Relaxed structures: Hf2TaSe3Te3

One point defect at a time was put into Hf2TaSe3Te3: Te vacancy (site 1 of 3); Se-on-Te antisite (site 3 of 3); Ta-on-Hf antisite (next to 6 Te). The perfect cell has 36 atoms. Its lattice was held, and the atoms relaxed.

A neutral Te vacancy (site 1 of 3) in Hf2TaSe3Te3 (P3m1), 36-atom cell, relaxed in r2SCAN+D3(BJ):
{"group": "P3m1", "cell": {"a": 7.508, "c": 19.618}, "sites": [["Hf", "1b", "1/3", "2/3", 0.0002], ["Hf", "1b", "1/3", "2/3", 0.3347], ["Hf", "3d", 0.3224, 0.1612, 0.9995], ["Hf", "3d", 0.3333, 0.1667, 0.3349], ["Se", "1a", 0, 0, 0.2554], ["Se", "1c", "2/3", "1/3", 0.4144], ["Se", "1c", "2/3", "1/3", 0.7465], ["Se", "3d", 0.166, 0.332, 0.747], ["Se", "3d", 0.1666, 0.3333, 0.4144], ["Se", "3d", 0.5001, 0.0001, 0.2553], ["Ta", "1b", "1/3", "2/3", 0.6717], ["Ta", "3d", 0.3334, 0.1667, 0.6709], ["Te", "1a", 0, 0, 0.5792], ["Te", "1c", "2/3", "1/3", 0.0892], ["Te", "3d", 0.0006, 0.5003, 0.5795], ["Te", "3d", 0.1672, 0.3343, 0.0938], ["Te", "3d", 0.5014, 0.0028, 0.906]]}

A neutral Te vacancy (site 1 of 3) in Hf2TaSe3Te3 (P3m1), 36-atom cell, relaxed in rVV10:
{"group": "P3m1", "cell": {"a": 7.603, "c": 19.64}, "sites": [["Hf", "1b", "1/3", "2/3", 0.3347], ["Hf", "1b", "1/3", "2/3", 0.9997], ["Hf", "3d", 0.3224, 0.1612, 0.9996], ["Hf", "3d", 0.3333, 0.1666, 0.335], ["Se", "1a", 0, 0, 0.254], ["Se", "1c", "2/3", "1/3", 0.416], ["Se", "1c", "2/3", "1/3", 0.7475], ["Se", "3d", 0.1659, 0.3318, 0.7485], ["Se", "3d", 0.1667, 0.3335, 0.4159], ["Se", "3d", 0.5001, 0.0003, 0.2539], ["Ta", "1b", "1/3", "2/3", 0.6718], ["Ta", "3d", 0.3322, 0.1661, 0.6709], ["Te", "1a", 0, 0, 0.5771], ["Te", "1c", "2/3", "1/3", 0.09], ["Te", "3d", 0.0006, 0.5003, 0.5778], ["Te", "3d", 0.1672, 0.3343, 0.0955], ["Te", "3d", 0.5015, 0.0029, 0.9045]]}

A neutral Se-on-Te antisite (site 3 of 3) in Hf2TaSe3Te3 (P3m1), 36-atom cell, relaxed in r2SCAN+D3(BJ):
{"group": "P3m1", "cell": {"a": 7.508, "c": 19.618}, "sites": [["Hf", "1c", "2/3", "1/3", 0.0007], ["Hf", "1c", "2/3", "1/3", 0.3343], ["Hf", "3d", 0.1644, 0.3288, 0.0017], ["Hf", "3d", 0.1666, 0.3332, 0.3349], ["Se", "1a", 0, 0, 0.0802], ["Se", "1a", 0, 0, 0.4146], ["Se", "1a", 0, 0, 0.7465], ["Se", "1b", "1/3", "2/3", 0.2556], ["Se", "3d", 0.0001, 0.5001, 0.7463], ["Se", "3d", 0.3325, 0.1662, 0.2552], ["Se", "3d", 0.5003, 0.0005, 0.4142], ["Ta", "1c", "2/3", "1/3", 0.6707], ["Ta", "3d", 0.1667, 0.3334, 0.6707], ["Te", "1b", "1/3", "2/3", 0.579], ["Te", "1b", "1/3", "2/3", 0.9081], ["Te", "3d", 0.0004, 0.5002, 0.0948], ["Te", "3d", 0.3333, 0.1667, 0.5791], ["Te", "3d", 0.3342, 0.1671, 0.9064]]}

A neutral Se-on-Te antisite (site 3 of 3) in Hf2TaSe3Te3 (P3m1), 36-atom cell, relaxed in rVV10:
{"group": "P3m1", "cell": {"a": 7.603, "c": 19.64}, "sites": [["Hf", "1c", "2/3", "1/3", 0.0012], ["Hf", "1c", "2/3", "1/3", 0.3342], ["Hf", "3d", 0.1643, 0.3286, 0.0023], ["Hf", "3d", 0.1666, 0.3332, 0.3349], ["Se", "1a", 0, 0, 0.0823], ["Se", "1a", 0, 0, 0.4161], ["Se", "1a", 0, 0, 0.7474], ["Se", "1b", "1/3", "2/3", 0.2543], ["Se", "3d", 0.0001, 0.5001, 0.7475], ["Se", "3d", 0.3322, 0.1661, 0.2538], ["Se", "3d", 0.5003, 0.0006, 0.4157], ["Ta", "1c", "2/3", "1/3", 0.6703], ["Ta", "3d", 0.1669, 0.3337, 0.6704], ["Te", "1b", "1/3", "2/3", 0.5768], ["Te", "1b", "1/3", "2/3", 0.9071], ["Te", "3d", 0.0003, 0.5001, 0.0967], ["Te", "3d", 0.3333, 0.1667, 0.5769], ["Te", "3d", 0.3341, 0.1671, 0.9053]]}

A neutral Ta-on-Hf antisite (next to 6 Te) in Hf2TaSe3Te3 (P3m1), 36-atom cell, relaxed in r2SCAN+D3(BJ):
{"group": "P3m1", "cell": {"a": 7.508, "c": 19.618}, "sites": [["Hf", "1a", 0, 0, 0.3354], ["Hf", "3d", 0, 0.5, 0.3351], ["Hf", "3d", 0.5, 0, 0.9992], ["Se", "1b", "1/3", "2/3", 0.4146], ["Se", "1b", "1/3", "2/3", 0.7469], ["Se", "1c", "2/3", "1/3", 0.2554], ["Se", "3d", 0.1665, 0.3331, 0.2557], ["Se", "3d", 0.3331, 0.1665, 0.7466], ["Se", "3d", 0.3336, 0.1668, 0.4147], ["Ta", "1a", 0, 0, 0.6708], ["Ta", "1a", 0, 0, 0.9992], ["Ta", "3d", 0.0001, 0.5, 0.671], ["Te", "1b", "1/3", "2/3", 0.0932], ["Te", "1c", "2/3", "1/3", 0.5795], ["Te", "1c", "2/3", "1/3", 0.9052], ["Te", "3d", 0.1641, 0.3282, 0.9065], ["Te", "3d", 0.1667, 0.3335, 0.5793], ["Te", "3d", 0.3281, 0.1641, 0.0918]]}

A neutral Ta-on-Hf antisite (next to 6 Te) in Hf2TaSe3Te3 (P3m1), 36-atom cell, relaxed in rVV10:
{"group": "P3m1", "cell": {"a": 7.603, "c": 19.64}, "sites": [["Hf", "1a", 0, 0, 0.3355], ["Hf", "3d", 0, 0.5, 0.9997], ["Hf", "3d", 0.5, 0, 0.3351], ["Se", "1b", "1/3", "2/3", 0.4161], ["Se", "1b", "1/3", "2/3", 0.748], ["Se", "1c", "2/3", "1/3", 0.254], ["Se", "3d", 0.1665, 0.333, 0.2543], ["Se", "3d", 0.333, 0.1665, 0.7476], ["Se", "3d", 0.3336, 0.1668, 0.4162], ["Ta", "1a", 0, 0, 0.6703], ["Ta", "1a", 0, 0, 0.9997], ["Ta", "3d", 0.0001, 0.5, 0.6706], ["Te", "1b", "1/3", "2/3", 0.0952], ["Te", "1c", "2/3", "1/3", 0.5772], ["Te", "1c", "2/3", "1/3", 0.9041], ["Te", "3d", 0.1642, 0.3284, 0.9053], ["Te", "3d", 0.1668, 0.3335, 0.5771], ["Te", "3d", 0.3284, 0.1642, 0.0939]]}
